Relaxed structures: MgZn4SSe4

A uniaxial stress strained MgZn4SSe4 along [001]. Positive strain is tensile. Indices refer to the conventional cell of the ordered crystal (I-4m2). The atoms and the rest of the lattice relaxed, so that the only stress is the imposed one.

MgZn4SSe4 (I-4m2), relaxed in optB88-vdW (VASP):
{"group": "I-4m2", "cell": {"a": 4.038, "c": 28.631}, "sites": [["Mg", "2b", 0, 0, 0.5], ["S", "2c", 0, 0.5, 0.25], ["Se", "4f", 0, 0.5, 0.0548], ["Se", "4f", 0, 0.5, 0.6552], ["Zn", "4e", 0, 0, 0.1051], ["Zn", "4e", 0, 0, 0.2948]]}

MgZn4SSe4 (I-4m2), relaxed in vdW-DF3-opt2 (Quantum ESPRESSO):
{"group": "I-4m2", "cell": {"a": 4.004, "c": 28.438}, "sites": [["Mg", "2b", 0, 0, 0.5], ["S", "2c", 0, 0.5, 0.25], ["Se", "4f", 0, 0.5, 0.0554], ["Se", "4f", 0, 0.5, 0.6555], ["Zn", "4e", 0, 0, 0.1056], ["Zn", "4e", 0, 0, 0.2947]]}

MgZn4SSe4 (I-4m2), relaxed in r2SCAN+D4 (our DFT code):
{"group": "I-4m2", "cell": {"a": 3.986, "c": 28.31}, "sites": [["Mg", "2b", 0, 0, 0.5], ["S", "2c", 0, 0.5, 0.25], ["Se", "4f", 0, 0.5, 0.0555], ["Se", "4f", 0, 0.5, 0.6555], ["Zn", "4e", 0, 0, 0.1056], ["Zn", "4e", 0, 0, 0.2947]]}

MgZn4SSe4 (I-4m2), relaxed in LDA (SIESTA):
{"group": "I-4m2", "cell": {"a": 3.973, "c": 28.267}, "sites": [["Mg", "2b", 0, 0, 0.5], ["S", "2c", 0, 0.5, 0.25], ["Se", "4f", 0, 0.5, 0.0558], ["Se", "4f", 0, 0.5, 0.6559], ["Zn", "4e", 0, 0, 0.1061], ["Zn", "4e", 0, 0, 0.2943]]}

MgZn4SSe4 (I-4m2), -2% uniaxial strain along [001], relaxed in HSE06 (our DFT code):
{"group": "I-4m2", "cell": {"a": 4.052, "c": 27.989}, "sites": [["Mg", "2b", 0, 0, 0.5], ["S", "2c", 0, 0.5, 0.25], ["Se", "4f", 0, 0.5, 0.0551], ["Se", "4f", 0, 0.5, 0.6552], ["Zn", "4e", 0, 0, 0.1053], ["Zn", "4e", 0, 0, 0.2948]]}

MgZn4SSe4 (I-4m2), -2% uniaxial strain along [001], relaxed in PBEsol (our DFT code):
{"group": "I-4m2", "cell": {"a": 4.008, "c": 27.741}, "sites": [["Mg", "2b", 0, 0, 0.5], ["S", "2c", 0, 0.5, 0.25], ["Se", "4f", 0, 0.5, 0.0561], ["Se", "4f", 0, 0.5, 0.6558], ["Zn", "4e", 0, 0, 0.106], ["Zn", "4e", 0, 0, 0.2944]]}

MgZn4SSe4 (I-4m2), -2% uniaxial strain along [001], relaxed in r2SCAN (our DFT code):
{"group": "I-4m2", "cell": {"a": 4.031, "c": 27.838}, "sites": [["Mg", "2b", 0, 0, 0.5], ["S", "2c", 0, 0.5, 0.25], ["Se", "4f", 0, 0.5, 0.0555], ["Se", "4f", 0, 0.5, 0.6556], ["Zn", "4e", 0, 0, 0.1057], ["Zn", "4e", 0, 0, 0.2946]]}

MgZn4SSe4 (I-4m2), -2% uniaxial strain along [001], relaxed in optB88-vdW (VASP):
{"group": "I-4m2", "cell": {"a": 4.069, "c": 28.058}, "sites": [["Mg", "2b", 0, 0, 0.5], ["S", "2c", 0, 0.5, 0.25], ["Se", "4f", 0, 0.5, 0.0548], ["Se", "4f", 0, 0.5, 0.6553], ["Zn", "4e", 0, 0, 0.1052], ["Zn", "4e", 0, 0, 0.2947]]}

MgZn4SSe4 (I-4m2), -2% uniaxial strain along [001], relaxed in vdW-DF3-opt2 (Quantum ESPRESSO):
{"group": "I-4m2", "cell": {"a": 4.035, "c": 27.869}, "sites": [["Mg", "2b", 0, 0, 0.5], ["S", "2c", 0, 0.5, 0.25], ["Se", "4f", 0, 0.5, 0.0555], ["Se", "4f", 0, 0.5, 0.6556], ["Zn", "4e", 0, 0, 0.1057], ["Zn", "4e", 0, 0, 0.2945]]}

MgZn4SSe4 (I-4m2), -2% uniaxial strain along [001], relaxed in LDA (SIESTA):
{"group": "I-4m2", "cell": {"a": 4.004, "c": 27.702}, "sites": [["Mg", "2b", 0, 0, 0.5], ["S", "2c", 0, 0.5, 0.25], ["Se", "4f", 0, 0.5, 0.0558], ["Se", "4f", 0, 0.5, 0.656], ["Zn", "4e", 0, 0, 0.1061], ["Zn", "4e", 0, 0, 0.2941]]}

MgZn4SSe4 (I-4m2), -1% uniaxial strain along [001], relaxed in HSE06 (our DFT code):
{"group": "I-4m2", "cell": {"a": 4.036, "c": 28.275}, "sites": [["Mg", "2b", 0, 0, 0.5], ["S", "2c", 0, 0.5, 0.25], ["Se", "4f", 0, 0.5, 0.055], ["Se", "4f", 0, 0.5, 0.6552], ["Zn", "4e", 0, 0, 0.1052], ["Zn", "4e", 0, 0, 0.2949]]}

MgZn4SSe4 (I-4m2), -1% uniaxial strain along [001], relaxed in PBEsol (our DFT code):
{"group": "I-4m2", "cell": {"a": 3.993, "c": 28.025}, "sites": [["Mg", "2b", 0, 0, 0.5], ["S", "2c", 0, 0.5, 0.25], ["Se", "4f", 0, 0.5, 0.0561], ["Se", "4f", 0, 0.5, 0.6558], ["Zn", "4e", 0, 0, 0.106], ["Zn", "4e", 0, 0, 0.2945]]}

MgZn4SSe4 (I-4m2), -1% uniaxial strain along [001], relaxed in r2SCAN (our DFT code):
{"group": "I-4m2", "cell": {"a": 4.016, "c": 28.122}, "sites": [["Mg", "2b", 0, 0, 0.5], ["S", "2c", 0, 0.5, 0.25], ["Se", "4f", 0, 0.5, 0.0555], ["Se", "4f", 0, 0.5, 0.6555], ["Zn", "4e", 0, 0, 0.1056], ["Zn", "4e", 0, 0, 0.2947]]}

MgZn4SSe4 (I-4m2), -1% uniaxial strain along [001], relaxed in optB88-vdW (VASP):
{"group": "I-4m2", "cell": {"a": 4.053, "c": 28.345}, "sites": [["Mg", "2b", 0, 0, 0.5], ["S", "2c", 0, 0.5, 0.25], ["Se", "4f", 0, 0.5, 0.0548], ["Se", "4f", 0, 0.5, 0.6552], ["Zn", "4e", 0, 0, 0.1051], ["Zn", "4e", 0, 0, 0.2948]]}

MgZn4SSe4 (I-4m2), -1% uniaxial strain along [001], relaxed in vdW-DF3-opt2 (Quantum ESPRESSO):
{"group": "I-4m2", "cell": {"a": 4.019, "c": 28.154}, "sites": [["Mg", "2b", 0, 0, 0.5], ["S", "2c", 0, 0.5, 0.25], ["Se", "4f", 0, 0.5, 0.0554], ["Se", "4f", 0, 0.5, 0.6555], ["Zn", "4e", 0, 0, 0.1056], ["Zn", "4e", 0, 0, 0.2946]]}

MgZn4SSe4 (I-4m2), -1% uniaxial strain along [001], relaxed in LDA (SIESTA):
{"group": "I-4m2", "cell": {"a": 3.988, "c": 27.985}, "sites": [["Mg", "2b", 0, 0, 0.5], ["S", "2c", 0, 0.5, 0.25], ["Se", "4f", 0, 0.5, 0.0558], ["Se", "4f", 0, 0.5, 0.6559], ["Zn", "4e", 0, 0, 0.1061], ["Zn", "4e", 0, 0, 0.2942]]}

MgZn4SSe4 (I-4m2), +1% uniaxial strain along [001], relaxed in HSE06 (our DFT code):
{"group": "I-4m2", "cell": {"a": 4.006, "c": 28.846}, "sites": [["Mg", "2b", 0, 0, 0.5], ["S", "2c", 0, 0.5, 0.25], ["Se", "4f", 0, 0.5, 0.055], ["Se", "4f", 0, 0.5, 0.6551], ["Zn", "4e", 0, 0, 0.1051], ["Zn", "4e", 0, 0, 0.295]]}

MgZn4SSe4 (I-4m2), +1% uniaxial strain along [001], relaxed in PBEsol (our DFT code):
{"group": "I-4m2", "cell": {"a": 3.962, "c": 28.591}, "sites": [["Mg", "2b", 0, 0, 0.5], ["S", "2c", 0, 0.5, 0.25], ["Se", "4f", 0, 0.5, 0.0561], ["Se", "4f", 0, 0.5, 0.6557], ["Zn", "4e", 0, 0, 0.1059], ["Zn", "4e", 0, 0, 0.2946]]}

MgZn4SSe4 (I-4m2), +1% uniaxial strain along [001], relaxed in r2SCAN (our DFT code):
{"group": "I-4m2", "cell": {"a": 3.986, "c": 28.691}, "sites": [["Mg", "2b", 0, 0, 0.5], ["S", "2c", 0, 0.5, 0.25], ["Se", "4f", 0, 0.5, 0.0555], ["Se", "4f", 0, 0.5, 0.6554], ["Zn", "4e", 0, 0, 0.1055], ["Zn", "4e", 0, 0, 0.2948]]}

MgZn4SSe4 (I-4m2), +1% uniaxial strain along [001], relaxed in optB88-vdW (VASP):
{"group": "I-4m2", "cell": {"a": 4.023, "c": 28.917}, "sites": [["Mg", "2b", 0, 0, 0.5], ["S", "2c", 0, 0.5, 0.25], ["Se", "4f", 0, 0.5, 0.0548], ["Se", "4f", 0, 0.5, 0.6552], ["Zn", "4e", 0, 0, 0.1051], ["Zn", "4e", 0, 0, 0.2948]]}

MgZn4SSe4 (I-4m2), +1% uniaxial strain along [001], relaxed in vdW-DF3-opt2 (Quantum ESPRESSO):
{"group": "I-4m2", "cell": {"a": 3.989, "c": 28.723}, "sites": [["Mg", "2b", 0, 0, 0.5], ["S", "2c", 0, 0.5, 0.25], ["Se", "4f", 0, 0.5, 0.0554], ["Se", "4f", 0, 0.5, 0.6554], ["Zn", "4e", 0, 0, 0.1056], ["Zn", "4e", 0, 0, 0.2947]]}

MgZn4SSe4 (I-4m2), +1% uniaxial strain along [001], relaxed in LDA (SIESTA):
{"group": "I-4m2", "cell": {"a": 3.958, "c": 28.55}, "sites": [["Mg", "2b", 0, 0, 0.5], ["S", "2c", 0, 0.5, 0.25], ["Se", "4f", 0, 0.5, 0.0558], ["Se", "4f", 0, 0.5, 0.6558], ["Zn", "4e", 0, 0, 0.106], ["Zn", "4e", 0, 0, 0.2944]]}

MgZn4SSe4 (I-4m2), +2% uniaxial strain along [001], relaxed in HSE06 (our DFT code):
{"group": "I-4m2", "cell": {"a": 3.992, "c": 29.132}, "sites": [["Mg", "2b", 0, 0, 0.5], ["S", "2c", 0, 0.5, 0.25], ["Se", "4f", 0, 0.5, 0.055], ["Se", "4f", 0, 0.5, 0.655], ["Zn", "4e", 0, 0, 0.1051], ["Zn", "4e", 0, 0, 0.2951]]}

MgZn4SSe4 (I-4m2), +2% uniaxial strain along [001], relaxed in PBEsol (our DFT code):
{"group": "I-4m2", "cell": {"a": 3.947, "c": 28.874}, "sites": [["Mg", "2b", 0, 0, 0.5], ["S", "2c", 0, 0.5, 0.25], ["Se", "4f", 0, 0.5, 0.0561], ["Se", "4f", 0, 0.5, 0.6556], ["Zn", "4e", 0, 0, 0.1059], ["Zn", "4e", 0, 0, 0.2946]]}

MgZn4SSe4 (I-4m2), +2% uniaxial strain along [001], relaxed in r2SCAN (our DFT code):
{"group": "I-4m2", "cell": {"a": 3.971, "c": 28.975}, "sites": [["Mg", "2b", 0, 0, 0.5], ["S", "2c", 0, 0.5, 0.25], ["Se", "4f", 0, 0.5, 0.0555], ["Se", "4f", 0, 0.5, 0.6553], ["Zn", "4e", 0, 0, 0.1055], ["Zn", "4e", 0, 0, 0.2948]]}

MgZn4SSe4 (I-4m2), +2% uniaxial strain along [001], relaxed in optB88-vdW (VASP):
{"group": "I-4m2", "cell": {"a": 4.008, "c": 29.203}, "sites": [["Mg", "2b", 0, 0, 0.5], ["S", "2c", 0, 0.5, 0.25], ["Se", "4f", 0, 0.5, 0.0548], ["Se", "4f", 0, 0.5, 0.6551], ["Zn", "4e", 0, 0, 0.1051], ["Zn", "4e", 0, 0, 0.2949]]}

MgZn4SSe4 (I-4m2), +2% uniaxial strain along [001], relaxed in vdW-DF3-opt2 (Quantum ESPRESSO):
{"group": "I-4m2", "cell": {"a": 3.974, "c": 29.007}, "sites": [["Mg", "2b", 0, 0, 0.5], ["S", "2c", 0, 0.5, 0.25], ["Se", "4f", 0, 0.5, 0.0554], ["Se", "4f", 0, 0.5, 0.6554], ["Zn", "4e", 0, 0, 0.1055], ["Zn", "4e", 0, 0, 0.2948]]}

MgZn4SSe4 (I-4m2), +2% uniaxial strain along [001], relaxed in r2SCAN+D4 (our DFT code):
{"group": "I-4m2", "cell": {"a": 3.957, "c": 28.876}, "sites": [["Mg", "2b", 0, 0, 0.5], ["S", "2c", 0, 0.5, 0.25], ["Se", "4f", 0, 0.5, 0.0554], ["Se", "4f", 0, 0.5, 0.6554], ["Zn", "4e", 0, 0, 0.1055], ["Zn", "4e", 0, 0, 0.2948]]}

MgZn4SSe4 (I-4m2), +2% uniaxial strain along [001], relaxed in LDA (SIESTA):
{"group": "I-4m2", "cell": {"a": 3.943, "c": 28.833}, "sites": [["Mg", "2b", 0, 0, 0.5], ["S", "2c", 0, 0.5, 0.25], ["Se", "4f", 0, 0.5, 0.0557], ["Se", "4f", 0, 0.5, 0.6557], ["Zn", "4e", 0, 0, 0.106], ["Zn", "4e", 0, 0, 0.2944]]}

MgZn4SSe4 (I-4m2), +2% uniaxial strain along [001], other dimensions held, relaxed in HSE06 (our DFT code):
{"group": "I-4m2", "cell": {"a": 4.021, "c": 29.132}, "sites": [["Mg", "2b", 0, 0, 0.5], ["S", "2c", 0, 0.5, 0.25], ["Se", "4f", 0, 0.5, 0.055], ["Se", "4f", 0, 0.5, 0.6551], ["Zn", "4e", 0, 0, 0.1051], ["Zn", "4e", 0, 0, 0.2951]]}

MgZn4SSe4 (I-4m2), +2% uniaxial strain along [001], other dimensions held, relaxed in PBEsol (our DFT code):
{"group": "I-4m2", "cell": {"a": 3.977, "c": 28.874}, "sites": [["Mg", "2b", 0, 0, 0.5], ["S", "2c", 0, 0.5, 0.25], ["Se", "4f", 0, 0.5, 0.0561], ["Se", "4f", 0, 0.5, 0.6556], ["Zn", "4e", 0, 0, 0.1059], ["Zn", "4e", 0, 0, 0.2946]]}

MgZn4SSe4 (I-4m2), +2% uniaxial strain along [001], other dimensions held, relaxed in r2SCAN (our DFT code):
{"group": "I-4m2", "cell": {"a": 4.001, "c": 28.975}, "sites": [["Mg", "2b", 0, 0, 0.5], ["S", "2c", 0, 0.5, 0.25], ["Se", "4f", 0, 0.5, 0.0555], ["Se", "4f", 0, 0.5, 0.6554], ["Zn", "4e", 0, 0, 0.1055], ["Zn", "4e", 0, 0, 0.2948]]}

MgZn4SSe4 (I-4m2), +2% uniaxial strain along [001], other dimensions held, relaxed in optB88-vdW (VASP):
{"group": "I-4m2", "cell": {"a": 4.038, "c": 29.203}, "sites": [["Mg", "2b", 0, 0, 0.5], ["S", "2c", 0, 0.5, 0.25], ["Se", "4f", 0, 0.5, 0.0548], ["Se", "4f", 0, 0.5, 0.6552], ["Zn", "4e", 0, 0, 0.1051], ["Zn", "4e", 0, 0, 0.2949]]}

MgZn4SSe4 (I-4m2), +2% uniaxial strain along [001], other dimensions held, relaxed in vdW-DF3-opt2 (Quantum ESPRESSO):
{"group": "I-4m2", "cell": {"a": 4.004, "c": 29.007}, "sites": [["Mg", "2b", 0, 0, 0.5], ["S", "2c", 0, 0.5, 0.25], ["Se", "4f", 0, 0.5, 0.0555], ["Se", "4f", 0, 0.5, 0.6554], ["Zn", "4e", 0, 0, 0.1056], ["Zn", "4e", 0, 0, 0.2947]]}

MgZn4SSe4 (I-4m2), +2% uniaxial strain along [001], other dimensions held, relaxed in LDA (SIESTA):
{"group": "I-4m2", "cell": {"a": 3.973, "c": 28.833}, "sites": [["Mg", "2b", 0, 0, 0.5], ["S", "2c", 0, 0.5, 0.25], ["Se", "4f", 0, 0.5, 0.0558], ["Se", "4f", 0, 0.5, 0.6558], ["Zn", "4e", 0, 0, 0.106], ["Zn", "4e", 0, 0, 0.2944]]}
